Computed properties of CsMg3CdP3 (Pmm2)

CsMg3CdP3 was built from CsMg3CdAs3 (Pmm2) by replacing As by P.

Method
We optimised the atoms and lattice with plane-wave r2SCAN in VASP, keeping the symmetry. We then ran the hybrid HSE06 (VASP) on the result. For comparison we relaxed it with PBEsol (VASP) and the machine-learned potential MACE-MPA-0.

Computing times, on virtual CPUs of a shared Intel Xeon server
Method | k-points | One run
r2SCAN (VASP) | 6×6×2 | 2.6 min on 1 CPU
PBEsol (VASP) | 6×6×2 | 72 s on 1 CPU
r2SCAN+D3(BJ) (VASP) | 6×6×2 | 3.1 min on 1 CPU
HSE06 (VASP) | 3×3×1 | 60 s on 1 CPU
MACE-MPA-0 | n/a | under 1 s on 1 CPU
One run is the wall time to compute the 8-atom cell from scratch, at fixed geometry with those k-points, plus any analysis of its bands, orbitals and charges, which differs between methods.

The formation energy's elemental references include orthorhombic P.

Structure
The crystal is orthorhombic (Pmm2). Its primitive cell in extended XYZ format, in Å:
8
Lattice="4.3664 0 0 0 4.3892 0 0 0 10.6015" pbc="T T T"
Mg 0 2.195 3.635
Mg 2.183 0 3.621
Mg 2.183 0 6.916
P 0 0 5.209
P 2.183 2.195 2.388
P 2.183 2.195 8.254
Cd 0 2.195 6.917
Cs 0 0 10.594

Properties
Property | Method and value
Band gap (eV) | r2SCAN gives 1.66, HSE06 gives 1.95, PBEsol gives 1.20
Formation energy (eV/atom) | r2SCAN gives −0.688, PBEsol gives −0.551, MACE-MPA-0 gives −0.545
Volume per atom (Å³) | r2SCAN gives 25.40, PBEsol gives 24.66, MACE-MPA-0 gives 25.65
Mean static permittivity | PBEsol gives 14.7
Bulk modulus (GPa) | r2SCAN gives 33, PBEsol gives 32, MACE-MPA-0 gives 28
Harmonic-mean electron mass (m_e) | r2SCAN gives 0.363, PBEsol gives 0.345
Harmonic-mean hole mass (m_e) | r2SCAN gives 1.35, PBEsol gives 1.38
Long-wavelength refractive index | PBEsol gives 2.76
Shear modulus (GPa) | r2SCAN gives 21, PBEsol gives 21, MACE-MPA-0 gives 18

In r2SCAN the gap is indirect; the valence edge is mainly P p; the conduction edge is mainly Mg p, P s and Cd p.

Stability
At 0 K, PBEsol finds no imaginary vibration at the zone centre.